Cubic Sr2TiGaO6 from first principles

The starting structure is a calculated one from the Alexandria database (agm002175310).

Method
r2SCAN: meta-GGA DFT (our DFT code), gave the structure
HSE06: hybrid DFT (our DFT code), relaxed for itself
PBEsol: plane-wave DFT (our DFT code), relaxed for itself

Computing times, on virtual CPUs of a shared AMD EPYC server
Method | k-points | One run
r2SCAN (our DFT code) | 7×7×7 | 19 s on 1 CPU
r2SCAN (VASP) | 7×7×7 | not given
PBEsol (our DFT code) | 7×7×7 | 13 s on 1 CPU
revTPSS (VASP) | 7×7×7 | not given
HSE06 (our DFT code) | 7×7×7 | 28 s on 6 CPUs
One run is the wall time to compute the 10-atom cell from scratch, at fixed geometry with those k-points, plus any analysis of its bands, orbitals and charges, which differs between methods.

HSE06 tends to make a metal's bands too wide and its moments too large, so a GGA is often nearer to measurement. The density of states is a broadened average over interpolated bands, and can be 20% or more from the value at the Fermi level itself.

Structure
The crystal is cubic (Fm-3m). Its primitive cell in POSCAR format:
Sr2TiGaO6
1.0
0 3.9053 3.9053
3.9053 0 3.9053
3.9053 3.9053 0
O Ti Ga Sr
6 1 1 2
Direct
0.7488 0.2512 0.2512
0.2512 0.7488 0.7488
0.2512 0.7488 0.2512
0.7488 0.2512 0.7488
0.2512 0.2512 0.7488
0.7488 0.7488 0.2512
0.5 0.5 0.5
0 0 0
0.25 0.25 0.25
0.75 0.75 0.75

Properties
Formation energy (eV/atom): r2SCAN gives −2.837, HSE06 gives −2.585, PBEsol gives −2.673
Volume per atom (Å³): r2SCAN gives 11.91, HSE06 gives 11.86, PBEsol gives 11.81
Bulk modulus (GPa): HSE06 gives 172, PBEsol gives 166
Density of states at E_F (states/eV per atom): r2SCAN gives 0.58, HSE06 gives 0.41, PBEsol gives 0.60
Shear modulus (GPa): HSE06 gives 92, PBEsol gives 87
Debye temperature from elasticity (K): HSE06 gives 597, PBEsol gives 580

It has no band gap in r2SCAN, and the states at the Fermi level are mainly O p. It has none in HSE06 either.

Stability
At 0 K, PBEsol finds no imaginary vibration at the zone centre, though the machine-learned potential MACE-MPA-0 finds it unstable, with imaginary vibration in a supercell of 80 atoms (down to 104i cm⁻¹).